Relaxed structures: NpI3

In NpI3, every Np atom was replaced by Sc or Y. Each began in the structure of NpI3, and the atoms and the lattice relaxed within its symmetry.

NpI3 (P63/m), spin-polarized, not the ground state, relaxed in HISS (our DFT code):
{"group": "P6_3/m", "cell": {"a": 8.786, "c": 4.634}, "sites": [["I", "6h", 0.0903, 0.3905, 0.75], ["Np", "2c", "1/3", "2/3", 0.25]]}

ScI3 (P63/m), unstable to distortion according to a learned potential, relaxed in PBEsol (our DFT code):
{"group": "P6_3/m", "cell": {"a": 9.967, "c": 3.77}, "sites": [["I", "6h", 0.1447, 0.426, 0.75], ["Sc", "2c", "1/3", "2/3", 0.25]]}

ScI3 (P63/m), unstable to distortion according to a learned potential, relaxed in PBEsol+U (our DFT code):
{"group": "P6_3/m", "cell": {"a": 9.979, "c": 3.77}, "sites": [["I", "6h", 0.145, 0.4262, 0.75], ["Sc", "2c", "1/3", "2/3", 0.25]]}

ScI3 (P63/m), unstable to distortion according to a learned potential, relaxed in r2SCAN (VASP):
{"group": "P6_3/m", "cell": {"a": 10.485, "c": 3.826}, "sites": [["I", "6h", 0.154, 0.4345, 0.75], ["Sc", "2c", "1/3", "2/3", 0.25]]}

ScI3 (P63/m), unstable to distortion according to a learned potential, relaxed in HSE06 (our DFT code) (doubtful: it relaxed to a cell whose proportions differ from the given one's by over 8%):
{"group": "P6_3/m", "cell": {"a": 11.126, "c": 3.799}, "sites": [["I", "6h", 0.1683, 0.4475, 0.75], ["Sc", "2c", "1/3", "2/3", 0.25]]}

ScI3 (P63/m), unstable to distortion according to a learned potential, relaxed in HISS (our DFT code):
{"group": "P6_3/m", "cell": {"a": 10.624, "c": 3.802}, "sites": [["I", "6h", 0.1582, 0.4389, 0.75], ["Sc", "2c", "1/3", "2/3", 0.25]]}

YI3 (P63/m), relaxed in PBEsol (our DFT code):
{"group": "P6_3/m", "cell": {"a": 9.682, "c": 4.002}, "sites": [["I", "6h", 0.1245, 0.4111, 0.75], ["Y", "2c", "1/3", "2/3", 0.25]]}

YI3 (P63/m), relaxed in PBEsol+U (our DFT code):
{"group": "P6_3/m", "cell": {"a": 9.682, "c": 4.002}, "sites": [["I", "6h", 0.1246, 0.4111, 0.75], ["Y", "2c", "1/3", "2/3", 0.25]]}

YI3 (P63/m), relaxed in r2SCAN (VASP):
{"group": "P6_3/m", "cell": {"a": 10.383, "c": 4.03}, "sites": [["I", "6h", 0.1402, 0.4237, 0.75], ["Y", "2c", "1/3", "2/3", 0.25]]}

YI3 (P63/m), relaxed in HSE06 (our DFT code) (doubtful: it relaxed to a cell whose proportions differ from the given one's by over 8%):
{"group": "P6_3/m", "cell": {"a": 10.95, "c": 3.998}, "sites": [["I", "6h", 0.1542, 0.4354, 0.75], ["Y", "2c", "1/3", "2/3", 0.25]]}

YI3 (P63/m), relaxed in HISS (our DFT code):
{"group": "P6_3/m", "cell": {"a": 10.411, "c": 4.013}, "sites": [["I", "6h", 0.1418, 0.4257, 0.75], ["Y", "2c", "1/3", "2/3", 0.25]]}

YI3 (P63/m), held on the lattice of NpI3, relaxed in PBEsol (our DFT code):
{"group": "P6_3/m", "cell": {"a": 8.548, "c": 4.53}, "sites": [["I", "6h", 0.093, 0.3919, 0.75], ["Y", "2c", "1/3", "2/3", 0.25]]}

YI3 (P63/m), held on the lattice of NpI3, relaxed in PBEsol+U (our DFT code):
{"group": "P6_3/m", "cell": {"a": 8.587, "c": 4.612}, "sites": [["I", "6h", 0.0935, 0.3946, 0.75], ["Y", "2c", "1/3", "2/3", 0.25]]}

YI3 (P63/m), held on the lattice of NpI3, relaxed in r2SCAN (VASP):
{"group": "P6_3/m", "cell": {"a": 8.894, "c": 4.582}, "sites": [["I", "6h", 0.1018, 0.399, 0.75], ["Y", "2c", "1/3", "2/3", 0.25]]}

YI3 (P63/m), held on the lattice of NpI3, relaxed in HSE06 (our DFT code):
{"group": "P6_3/m", "cell": {"a": 8.777, "c": 4.637}, "sites": [["I", "6h", 0.0988, 0.3987, 0.75], ["Y", "2c", "1/3", "2/3", 0.25]]}

YI3 (P63/m), held on the lattice of NpI3, relaxed in HISS (our DFT code):
{"group": "P6_3/m", "cell": {"a": 8.785, "c": 4.635}, "sites": [["I", "6h", 0.0999, 0.3991, 0.75], ["Y", "2c", "1/3", "2/3", 0.25]]}
